Computed properties of Pd2In3Ga (Pn-3m)

Pd2In3Ga was modelled from PtIn2 (Fm-3m) by replacing 25% of the In by Ga in an ordered pattern, then replacing Pt by Pd.

r2SCAN: meta-GGA DFT (VASP), gave the structure
PBEsol: plane-wave DFT (VASP), relaxed for itself
PET-MAD-S 1.6: machine-learned potential, relaxed for itself

Computing times, on virtual CPUs of a shared Intel Xeon server
Method | k-points | One run
r2SCAN (VASP) | 5×5×5 | not given
r2SCAN (GPAW) | 5×5×5 | 12 min on 8 CPUs
PBEsol (VASP) | 5×5×5 | not given
mBEEF (VASP) | 5×5×5 | not given
PET-MAD-S 1.6 | n/a | under 1 s on 1 CPU
One run is the wall time to compute the 12-atom cell from scratch, at fixed geometry with those k-points, plus any analysis of its bands, orbitals and charges, which differs between methods.

The density of states is a broadened average over interpolated bands, and can be 20% or more from the value at the Fermi level itself.

The crystal is cubic (Pn-3m). Its primitive cell in extended XYZ format, in Å:
12
Lattice="0 0 -6.3019 0 -6.3019 0 -6.3019 0 0" pbc="T T T"
In -4.726 -4.726 -4.726
In -1.575 -4.726 -1.575
In -4.726 -1.575 -1.575
In -1.575 -1.575 -1.575
In -4.726 -1.575 -4.726
In -1.575 -4.726 -4.726
Ga -1.575 -1.575 -4.726
Ga -4.726 -4.726 -1.575
Pd 0 0 0
Pd -3.151 -3.151 0
Pd -3.151 0 -3.151
Pd 0 -3.151 -3.151

Property | Method and value
Formation energy (eV/atom) | r2SCAN gives −0.439, PBEsol gives −0.391, PET-MAD-S 1.6 gives −0.438
Volume per atom (Å³) | r2SCAN gives 20.86, PBEsol gives 20.47, PET-MAD-S 1.6 gives 20.92
Bulk modulus (GPa) | PET-MAD-S 1.6 gives 89
Density of states within 0.4 eV of E_F (states/eV per atom) | r2SCAN gives 0.32, PBEsol gives 0.34

It has no band gap in r2SCAN. With 6×6×6 k-points in place of 5×5×5, r2SCAN gives a density of states within 0.4 eV of E_F of 0.37 states/eV per atom.

At 0 K, PET-MAD-S 1.6 finds no imaginary vibration at the zone centre.